Al2In4N3As3 (Amm2)

Al2In4N3As3 was derived from Ga2B4N3As3 (Amm2; itself made from BN by substitution) by replacing Ga by Al, then replacing B by In.

Structure relaxed by r2SCAN+D3(BJ) in our DFT code. Also run on that structure: LDA (VASP). Relaxed separately: rVV10 (our DFT code) and BEEF-vdW (VASP).

Computing times, on virtual CPUs of a shared AMD EPYC server
Method | k-points | One run
r2SCAN+D3(BJ) (our DFT code) | 9×9×4 | 4.4 min on 1 CPU
r2SCAN+D3(BJ) (GPAW) | 9×9×4 | not given
rVV10 (our DFT code) | 9×9×4 | 2.8 min on 1 CPU
LDA (VASP) | 9×9×4 | not given
BEEF-vdW (VASP) | 9×9×4 | not given
LAK (VASP) | 9×9×4 | not given
HSE06+D3(BJ) (our DFT code) | 9×9×4 | 2.9 min on 12 CPUs
HSE12s+SOC (our DFT code) | 5×5×2 | 7.4 min on 8 CPUs
One run is the wall time to compute the 12-atom cell from scratch, at fixed geometry with those k-points, plus any analysis of its bands, orbitals and charges, which differs between methods.

An atom moved by 1.2 Å as the cell relaxed, so its bonds may not be those that it was built with. The cell's proportions changed by 85% as it relaxed. A machine-learned potential finds that this structure, once disturbed, distorts and gains at least 264 meV per atom. BEEF-vdW is a GGA with nonlocal correlation for dispersion forces, fitted with surface chemistry in mind. The density of states is a broadened average over interpolated bands, and can be 20% or more from the value at the Fermi level itself.

The crystal is orthorhombic (Amm2). Its primitive cell in extended XYZ format, in Å:
12
Lattice="0 3.72 0 0 -1.86 -11.8281 -5.2935 0 0" pbc="T T T"
In -2.647 0 -1.117
In 0 1.86 -11.245
In -2.647 0 -9.777
In -2.647 1.86 -5.147
N -2.647 1.86 -10.892
N 0 1.86 -4.537
N 0 0 -1.601
Al 0 0 -5.254
Al 0 1.86 -2.495
As 0 0 -9.417
As -2.647 0 -6.798
As -2.647 1.86 -2.689

Property | r2SCAN+D3(BJ) | rVV10 | LDA | BEEF-vdW
Formation energy (eV/atom) | 0.007 | 0.124 | n/a | 0.173
Volume per atom (Å³) | 19.41 | 20.78 | n/a | 21.13
Density of states within 0.4 eV of E_F (states/eV per atom) | 0.11 | 0.22 | 0.16 | 0.20

It has no band gap in r2SCAN+D3(BJ). It has none in HSE06+D3(BJ) either.